Computed properties of K2LaScTe4 (C2/m)

K2LaScTe4 was derived from K2LaYTe4 (C2/m; itself made from KLaTe2 by substitution) by replacing Y by Sc.

We optimised the atoms and lattice with plane-wave PBEsol in VASP, keeping the symmetry. We then ran vdW-DF-cx (Quantum ESPRESSO) on the result. For comparison we relaxed it with the machine-learned potential MACE-MPA-0+D3(BJ).

Computing times, on virtual CPUs of a shared server
Method | k-points | One run
PBEsol (VASP) | 5×5×3 | not given
vdW-DF-cx (Quantum ESPRESSO) | 5×5×3 | 8.5 min on 6 CPUs
MACE-MPA-0+D3(BJ) | n/a | under 1 s on 1 CPU
One run is the wall time to compute the 8-atom cell from scratch, at fixed geometry with those k-points, plus any analysis of its bands, orbitals and charges, which differs between methods.

Spin-orbit coupling is left out of the properties listed below, though the crystal holds Te.

The crystal is monoclinic (C2/m). Its primitive cell in POSCAR format:
K2LaScTe4
1.0
8.1761 -2.2193 0.0476
8.1761 2.2193 0.0476
-1.2698 0 7.6005
K Sc Te La
2 1 4 1
Direct
0.7429 0.7429 0.2508
0.2571 0.2571 0.7492
0.5 0.5 0.5
0.3923 0.3923 0.1539
0.1009 0.1009 0.3884
0.8991 0.8991 0.6116
0.6077 0.6077 0.8461
0 0 0

K has 6 Te at 3.46 to 3.52 Å; La has 6 Te at 3.18 Å; Sc has 6 Te at 2.95 to 2.97 Å.

Property | PBEsol | MACE-MPA-0+D3(BJ) | vdW-DF-cx
Band gap (eV) | 1.00 | n/a | 1.09
Formation energy (eV/atom) | −1.325 | −1.356 | n/a
Volume per atom (Å³) | 34.51 | 34.43 | n/a
Bulk modulus (GPa) | 29 | 28 | n/a
Harmonic-mean hole mass (m_e) | 0.36 | n/a | n/a
Shear modulus (GPa) | 17 | 17 | n/a
Debye temperature from elasticity (K) | 196 | 196 | n/a
Highest TO phonon at Γ (cm⁻¹) | 204 | 191 | n/a

In PBEsol the gap is indirect; the valence edge is mainly Te p; the conduction edge is mainly Sc d.

At 0 K, PBEsol finds no imaginary vibration at the zone centre.